Relaxed structures: WO3

A uniaxial stress strained WO3 along [001]. Positive strain is tensile. The atoms and the rest of the lattice relaxed, so that the only stress is the imposed one.

WO3 (Pbca), relaxed in PBE (VASP):
{"group": "Pbca", "cell": {"a": 7.561, "b": 7.843, "c": 7.723}, "sites": [["O", "8c", 0.001, 0.2355, 0.5006], ["O", "8c", 0.2357, 0.5042, 0.4902], ["O", "8c", 0.2495, 0.2472, 0.7423], ["W", "8c", 0.2445, 0.7223, 0.9751]]}

WO3 (Pbca), -1% uniaxial strain along [001], relaxed in PBE (VASP):
{"group": "Pbca", "cell": {"a": 7.609, "b": 7.852, "c": 7.64}, "sites": [["O", "8c", 0.0007, 0.2317, 0.4992], ["O", "8c", 0.2329, 0.5044, 0.5064], ["O", "8c", 0.2475, 0.2479, 0.2556], ["W", "8c", 0.2403, 0.721, 0.0176]]}

WO3 (Pbca), +1% uniaxial strain along [001], relaxed in PBE (VASP):
{"group": "Pbca", "cell": {"a": 7.551, "b": 7.801, "c": 7.794}, "sites": [["O", "8c", 0.001, 0.2358, 0.5006], ["O", "8c", 0.2359, 0.5041, 0.4896], ["O", "8c", 0.2497, 0.747, 0.7422], ["W", "8c", 0.2461, 0.7247, 0.9718]]}

WO3 (Pbca), +2% uniaxial strain along [001], relaxed in PBE (VASP):
{"group": "Pbca", "cell": {"a": 7.538, "b": 7.786, "c": 7.872}, "sites": [["O", "8c", 0.0004, 0.7418, 0.0002], ["O", "8c", 0.2416, 0.0038, 0.9887], ["O", "8c", 0.2498, 0.2467, 0.2423], ["W", "8c", 0.2492, 0.2262, 0.4686]]}

WO3 (Pbca), +2% uniaxial strain along [001], other dimensions held, relaxed in PBE (VASP):
{"group": "Pbca", "cell": {"a": 7.575, "b": 7.831, "c": 7.872}, "sites": [["O", "8c", 0.0001, 0.2494, 0.5], ["O", "8c", 0.2493, 0.003, 0.9896], ["O", "8c", 0.2499, 0.7467, 0.2435], ["W", "8c", 0.2496, 0.7256, 0.4702]]}
